Crystal record: SrK2SiS3Se (P1)

SrK2SiS3Se was derived from SrAg2SiS3Se (P1) by replacing Ag by K.

We optimised the atoms and lattice with plane-wave PBEsol in our DFT code. For comparison we relaxed it with the hybrid HSE06 (our DFT code) and the hybrid r2SCAN0+SOC (our DFT code).

Computing times, on virtual CPUs of a shared AMD EPYC server
Method | k-points | One run
PBEsol (our DFT code) | 5×5×5 | 57 s on 1 CPU
r2SCAN (our DFT code) | 5×5×5 | 50 s on 1 CPU
TASK (GPAW) | 5×5×5 | not given
HSE06 (our DFT code) | 3×3×3 | 84 s on 1 CPU
r2SCAN0+SOC (our DFT code) | 3×3×3 | 2.1 min on 8 CPUs
One run is the wall time to compute the 8-atom cell from scratch, at fixed geometry with those k-points, plus any analysis of its bands, orbitals and charges, which differs between methods. Semilocal runs correct the energies, forces and stresses of HSE06 (our DFT code) and r2SCAN0+SOC (our DFT code) for a coarse k-mesh, and a single run's time leaves them out.

An atom moved by 1.5 Å as the cell relaxed, so its bonds may not be those that it was built with. The cell's proportions changed by 27% as it relaxed. The relaxed crystal lies within 0.1 Å of the higher symmetry Cm. In a test of crystals so near a higher symmetry, about one in twenty had stopped over 1 meV per atom short of its minimum. The r2SCAN0+SOC k-mesh misses a band edge, which was reached by a step of 0.20 eV along the PBEsol bands. The formation energy's elemental references include the S8 molecule. r2SCAN0 is a global hybrid on r2SCAN. r2SCAN0 typically makes a semiconductor's gap 0.7 eV too wide. The HSE06 k-mesh is coarse, which can put its gap about 0.05 eV off.

The crystal is triclinic (P1). Its primitive cell in POSCAR format:
SrK2SiS3Se
1.0
6.2827 0.4867 -0.2229
-2.0341 5.8331 0.5495
-1.8365 -2.9293 5.32
Si S Se Sr K
1 3 1 1 2
Direct
0.6496 0.5158 0.1319
0.3123 0.5267 0.13
0.6787 0.1893 0.1602
0.647 0.5253 0.7956
0.9903 0.8429 0.4735
0.1217 0.4322 0.6093
0.1343 0.9841 0.0689
0.5828 0.9799 0.6179

Si has 3 S at 2.13 to 2.14 and 1 Se at 2.36 Å.

Property | PBEsol | HSE06 | r2SCAN0+SOC
Band gap (eV) | 2.77 | 3.80 | 4.89
Formation energy (eV/atom) | −1.321 | −1.413 | n/a
Volume per atom (Å³) | 25.77 | 27.22 | 26.55
Mean static permittivity | 9.3 | n/a | n/a
Harmonic-mean electron mass (m_e) | 0.319 | 0.331 | n/a

In PBEsol the gap is indirect; the valence edge is mainly S p. TASK in the program GPAW disagrees on the harmonic-mean electron mass, giving 0.739 m_e.

At 0 K, PBEsol finds almost no stiffness against one strain.